Orthorhombic LaNi2SbN from first principles

The starting structure is a calculated one from the Alexandria database (agm005009433).

How was it computed?
r2SCAN: meta-GGA DFT, gave the structure
HSE06: hybrid DFT, relaxed for itself
PBEsol: plane-wave DFT, relaxed for itself

Computing times, on virtual CPUs of a shared AMD EPYC server
Method | k-points | One run
r2SCAN | 8×8×4 | 76 s on 1 CPU
PBEsol | 8×8×4 | 51 s on 1 CPU
r2SCAN+rVV10 | 8×8×4 | 58 s on 1 CPU
HSE06 | 8×8×4 | 1.8 min on 8 CPUs
HSE03 | 8×8×4 | 94 s on 8 CPUs
PBEsol+DMFT (w2dynamics) | 10×10×6 | not given
One run is the wall time to compute the 10-atom cell from scratch, at fixed geometry with those k-points, plus any analysis of its bands, orbitals and charges, which differs between methods. DMFT's k-points and times are for primitive cells, which can have fewer atoms, and one run covers its bands and all the iterations of its loop.

The properties listed below are for a state with no moment on Ni. HSE06 tends to make a metal's bands too wide and its moments too large, so a GGA is often nearer to measurement. The density of states is a broadened average over interpolated bands, and can be 20% or more from the value at the Fermi level itself.

What does the calculation predict?
Property | Method and value
Formation energy (eV/atom) | r2SCAN gives −0.721, HSE06 gives −0.670, PBEsol gives −0.715
Volume per atom (Å³) | r2SCAN gives 16.29, HSE06 gives 16.07, PBEsol gives 15.87
Bulk modulus (GPa) | r2SCAN gives 127, PBEsol gives 133
Density of states within 0.4 eV of E_F (states/eV per atom) | r2SCAN gives 0.65, HSE06 gives 0.40, PBEsol gives 0.68
Shear modulus (GPa) | r2SCAN gives 55, PBEsol gives 54
Debye temperature from elasticity (K) | r2SCAN gives 343, PBEsol gives 339

It has no band gap in r2SCAN. It has none in HSE06 or HSE03 either. The machine-learned potential MACE-MPA-0 disagrees on the shear modulus, giving 36 GPa. Dynamical mean-field theory (PBEsol+DMFT in w2dynamics; U = 8.9 eV and J = 0.93 eV on Ni d; a static U of 6 eV on N p and 2 eV on Sb p; no 4f states) describes the paramagnet at 600 K. Such results depend on U and J, and some true Mott insulators stay metals. The paramagnet is a Fermi liquid. It has a mass enhancement of 1.4 and no large unscreened d moment.

What is known of its stability?
At 0 K, PBEsol finds no imaginary vibration at the zone centre, though the machine-learned potential MACE-MPA-0 finds a vibration that is very soft or unstable.

Where are the atoms?
The crystal is orthorhombic (Cmcm). Its primitive cell in POSCAR format:
LaNi2SbN
1.0
1.8966 -6.0737 0
1.8966 6.0737 0
0 0 7.0717
N Ni Sb La
2 4 2 2
Direct
0 0 0
0 0 0.5
0.8478 0.1522 0.0533
0.1522 0.8478 0.9467
0.1522 0.8478 0.5533
0.8478 0.1522 0.4467
0.2657 0.7343 0.25
0.7343 0.2657 0.75
0.535 0.465 0.25
0.465 0.535 0.75